Relaxed structures: Nb3Ir

In Nb3Ir, one Ir atom in 8 was replaced by Co or Pt. All runs used one cell of 32 atoms, in which the atoms and the lattice relaxed.

Nb3Ir (Pm-3n), relaxed in r2SCAN+rVV10:
{"group": "Pm-3n", "cell": {"a": 5.136}, "sites": [["Ir", "2a", 0, 0, 0], ["Nb", "6d", 0, 0.25, 0.5]]}

Co substituting for Ir in Nb3Ir (Pm-3n), 1 in 8, relaxed in r2SCAN:
{"group": "Im-3", "cell": {"a": 10.279}, "sites": [["Co", "2a", 0, 0, 0], ["Ir", "6b", 0, 0, 0.5], ["Ir", "8c", 0.25, 0.25, 0.25], ["Nb", "24g", 0, 0.1247, 0.248], ["Nb", "24g", 0, 0.375, 0.2502]]}

Co substituting for Ir in Nb3Ir (Pm-3n), 1 in 8, relaxed in PBEsol:
{"group": "Im-3", "cell": {"a": 10.204}, "sites": [["Co", "2a", 0, 0, 0], ["Ir", "6b", 0, 0, 0.5], ["Ir", "8c", 0.25, 0.25, 0.25], ["Nb", "24g", 0, 0.1246, 0.248], ["Nb", "24g", 0, 0.375, 0.2502]]}

Co substituting for Ir in Nb3Ir (Pm-3n), 1 in 8, relaxed in r2SCAN+rVV10:
{"group": "Im-3", "cell": {"a": 10.252}, "sites": [["Co", "2a", 0, 0, 0], ["Ir", "6b", 0, 0, 0.5], ["Ir", "8c", 0.25, 0.25, 0.25], ["Nb", "24g", 0, 0.1247, 0.2479], ["Nb", "24g", 0, 0.375, 0.2502]]}

Pt substituting for Ir in Nb3Ir (Pm-3n), 1 in 8, relaxed in r2SCAN:
{"group": "Im-3", "cell": {"a": 10.304}, "sites": [["Ir", "6b", 0, 0, 0.5], ["Ir", "8c", 0.25, 0.25, 0.25], ["Nb", "24g", 0, 0.1253, 0.2518], ["Nb", "24g", 0, 0.3749, 0.25], ["Pt", "2a", 0, 0, 0]]}

Pt substituting for Ir in Nb3Ir (Pm-3n), 1 in 8, relaxed in PBEsol:
{"group": "Im-3", "cell": {"a": 10.23}, "sites": [["Ir", "6b", 0, 0, 0.5], ["Ir", "8c", 0.25, 0.25, 0.25], ["Nb", "24g", 0, 0.1253, 0.2517], ["Nb", "24g", 0, 0.3749, 0.2499], ["Pt", "2a", 0, 0, 0]]}

Pt substituting for Ir in Nb3Ir (Pm-3n), 1 in 8, relaxed in r2SCAN+rVV10:
{"group": "Im-3", "cell": {"a": 10.278}, "sites": [["Ir", "6b", 0, 0, 0.5], ["Ir", "8c", 0.25, 0.25, 0.25], ["Nb", "24g", 0, 0.1253, 0.2517], ["Nb", "24g", 0, 0.3749, 0.25], ["Pt", "2a", 0, 0, 0]]}
